Relaxed structures: In2GaAlAs4

Biaxial strain was applied to In2GaAlAs4 in the (010) plane. Positive strain is tensile. Indices refer to the conventional cell of the ordered crystal (Pmm2). On the tetragonal axes of the simpler crystal in which Al and Ga aren't told apart, (010) is of the type {100}. The atoms and the rest of the lattice relaxed, so that the only stress is the imposed one.

In2GaAlAs4 (Pmm2), +1.2% biaxial strain in the (010) plane, relaxed in PBEsol (VASP):
{"group": "Pmm2", "cell": {"a": 4.127, "b": 4.203, "c": 11.909}, "sites": [["Al", "1a", 0, 0, 0.9909], ["As", "1b", 0, 0.5, 0.3756], ["As", "1b", 0, 0.5, 0.8761], ["As", "1c", 0.5, 0, 0.1067], ["As", "1c", 0.5, 0, 0.6441], ["Ga", "1d", 0.5, 0.5, 0.7582], ["In", "1a", 0, 0, 0.5079], ["In", "1d", 0.5, 0.5, 0.2404]]}

In2GaAlAs4 (Pmm2), +2.4% biaxial strain in the (010) plane, relaxed in PBEsol (VASP):
{"group": "Pmm2", "cell": {"a": 4.098, "b": 4.253, "c": 12.05}, "sites": [["Al", "1a", 0, 0, 0.9904], ["As", "1b", 0, 0.5, 0.3764], ["As", "1b", 0, 0.5, 0.8767], ["As", "1c", 0.5, 0, 0.1077], ["As", "1c", 0.5, 0, 0.6446], ["Ga", "1d", 0.5, 0.5, 0.7576], ["In", "1a", 0, 0, 0.507], ["In", "1d", 0.5, 0.5, 0.2397]]}

In2GaAlAs4 (Pmm2), +3.6% biaxial strain in the (010) plane, relaxed in PBEsol (VASP):
{"group": "Pmm2", "cell": {"a": 4.073, "b": 4.303, "c": 12.191}, "sites": [["Al", "1a", 0, 0, 0.9901], ["As", "1b", 0, 0.5, 0.3769], ["As", "1b", 0, 0.5, 0.8771], ["As", "1c", 0.5, 0, 0.1084], ["As", "1c", 0.5, 0, 0.6448], ["Ga", "1d", 0.5, 0.5, 0.7571], ["In", "1a", 0, 0, 0.5063], ["In", "1d", 0.5, 0.5, 0.2392]]}

In2GaAlAs4 (Pmm2), +3.6% biaxial strain in the (010) plane, other dimensions held, relaxed in PBEsol (VASP):
{"group": "Pmm2", "cell": {"a": 4.158, "b": 4.303, "c": 12.191}, "sites": [["Al", "1a", 0, 0, 0.9908], ["As", "1b", 0, 0.5, 0.3761], ["As", "1b", 0, 0.5, 0.8766], ["As", "1c", 0.5, 0, 0.1077], ["As", "1c", 0.5, 0, 0.6439], ["Ga", "1d", 0.5, 0.5, 0.7577], ["In", "1a", 0, 0, 0.507], ["In", "1d", 0.5, 0.5, 0.2401]]}
